Trigonal TiNb3SSe7 from first principles

TiNb3SSe7 was derived from HfSn3SSe7 (P3m1; itself made from SnSe2 by substitution) by replacing Hf by Ti, then replacing Sn by Nb.

Our DFT code relaxed the cell in r2SCAN+D3(BJ), with our DFT code's soft PAW datasets, plane waves to 500 eV, Gaussian smearing of 0.1 eV. That geometry also served for the hybrid HSE06+D3(BJ) (our DFT code). A copy was also relaxed with rVV10 (our DFT code).

Computing times, on virtual CPUs of a shared Intel Xeon server
Method | k-points | One run
r2SCAN+D3(BJ) (our DFT code) | 10×10×2 | 3.7 min on 1 CPU
r2SCAN+D3(BJ) (GPAW) | 10×10×2 | not given
rVV10 (our DFT code) | 10×10×2 | 1.7 min on 1 CPU
HSE06+D3(BJ) (our DFT code) | 10×10×2 | 2.3 min on 12 CPUs
One run is the wall time to compute the 12-atom cell from scratch, at fixed geometry with those k-points, plus any analysis of its bands, orbitals and charges, which differs between methods.

The formation energy's elemental references include the S8 molecule. HSE06+D3(BJ) tends to make a metal's bands too wide and its moments too large, so a GGA is often nearer to measurement. The density of states is a broadened average over interpolated bands, and can be 20% or more from the value at the Fermi level itself.

data_TiNb3SSe7
_symmetry_space_group_name_H-M 'P3m1'
_symmetry_Int_Tables_number 156
_cell_length_a 3.483
_cell_length_b 3.483
_cell_length_c 24.597
_cell_angle_alpha 90
_cell_angle_beta 90
_cell_angle_gamma 120
loop_
_atom_site_label
_atom_site_fract_x
_atom_site_fract_y
_atom_site_fract_z
S1 0.6667 0.3333 0.4352
Se1 0.6667 0.3333 0.1843
Se2 0.3333 0.6667 0.0636
Se3 0.3333 0.6667 0.318
Se4 0.6667 0.3333 0.6838
Se5 0.3333 0.6667 0.562
Se6 0.6667 0.3333 0.9383
Se7 0.3333 0.6667 0.8175
Nb1 0 0 0.2511
Nb2 0 0 0.4946
Nb3 0 0 0.7507
Ti1 0 0 0.0009

Formation energy (eV/atom): r2SCAN+D3(BJ) gives −1.076, rVV10 gives −0.896
Volume per atom (Å³): r2SCAN+D3(BJ) gives 21.53, rVV10 gives 22.27
Density of states within 0.4 eV of E_F (states/eV per atom): r2SCAN+D3(BJ) gives 0.49, HSE06+D3(BJ) gives 0.42, rVV10 gives 0.54

It has no band gap in r2SCAN+D3(BJ), and the states at the Fermi level are mainly Nb d. It has none in HSE06+D3(BJ) either.